Relaxed structures: Ni3SeO6

In Ni3SeO6, every Se atom was replaced by S or Te. Each began in the structure of Ni3SeO6, and the atoms and the lattice relaxed within its symmetry.

Ni3SeO6 (R3), spin-polarized, not the ground state, relaxed in BLYP (VASP):
{"group": "R3", "cell": {"a": 5.11, "c": 13.885}, "sites": [["Ni", "3a", 0, 0, 0.4904], ["Ni", "3a", 0, 0, 0.7785], ["Ni", "3a", 0, 0, 0.9869], ["O", "9b", 0.0028, 0.2973, 0.3848], ["O", "9b", 0.0032, 0.6393, 0.5566], ["Se", "3a", 0, 0, 0.2886]]}

Ni3SeO6 (R3), spin-polarized, not the ground state, relaxed in r2SCAN (our DFT code):
{"group": "R3", "cell": {"a": 4.994, "c": 13.425}, "sites": [["Ni", "3a", 0, 0, 0.0146], ["Ni", "3a", 0, 0, 0.2195], ["Ni", "3a", 0, 0, 0.5061], ["O", "9b", 0.0086, 0.6361, 0.4428], ["O", "9b", 0.0483, 0.3757, 0.2851], ["Se", "3a", 0, 0, 0.7076]]}

Ni3SO6 (R3), spin-polarized, not the ground state, relaxed in PBEsol (our DFT code):
{"group": "R3", "cell": {"a": 4.873, "c": 13.138}, "sites": [["Ni", "3a", 0, 0, 0.0151], ["Ni", "3a", 0, 0, 0.2254], ["Ni", "3a", 0, 0, 0.5056], ["O", "9b", 0.0265, 0.7242, 0.7722], ["O", "9b", 0.0559, 0.3832, 0.2869], ["S", "3a", 0, 0, 0.7084]]}

Ni3SO6 (R3), spin-polarized, not the ground state, relaxed in r2SCAN (our DFT code):
{"group": "R3", "cell": {"a": 4.899, "c": 13.103}, "sites": [["Ni", "3a", 0, 0, 0.0154], ["Ni", "3a", 0, 0, 0.2229], ["Ni", "3a", 0, 0, 0.5038], ["O", "9b", 0.0272, 0.7279, 0.7725], ["O", "9b", 0.0615, 0.3852, 0.2884], ["S", "3a", 0, 0, 0.7068]]}

Ni3SO6 (R3), spin-polarized, not the ground state, relaxed in LDA (CP2K):
{"group": "R3", "cell": {"a": 4.819, "c": 12.963}, "sites": [["Ni", "3a", 0, 0, 0.0146], ["Ni", "3a", 0, 0, 0.2228], ["Ni", "3a", 0, 0, 0.5053], ["O", "9b", 0.0267, 0.6393, 0.4401], ["O", "9b", 0.054, 0.3813, 0.2868], ["S", "3a", 0, 0, 0.7084]]}

Ni3SO6 (R3), held on the lattice of Ni3SeO6, spin-polarized, relaxed in PBEsol (our DFT code):
{"group": "R3", "cell": {"a": 4.972, "c": 13.421}, "sites": [["Ni", "3a", 0, 0, 0.0148], ["Ni", "3a", 0, 0, 0.2357], ["Ni", "3a", 0, 0, 0.5075], ["O", "9b", 0.0239, 0.7268, 0.7693], ["O", "9b", 0.054, 0.3847, 0.2852], ["S", "3a", 0, 0, 0.7102]]}

Ni3SO6 (R3), held on the lattice of Ni3SeO6, spin-polarized, relaxed in r2SCAN (our DFT code):
{"group": "R3", "cell": {"a": 4.994, "c": 13.425}, "sites": [["Ni", "3a", 0, 0, 0.0164], ["Ni", "3a", 0, 0, 0.2311], ["Ni", "3a", 0, 0, 0.5056], ["O", "9b", 0.0247, 0.7299, 0.7697], ["O", "9b", 0.0609, 0.3878, 0.2873], ["S", "3a", 0, 0, 0.7077]]}
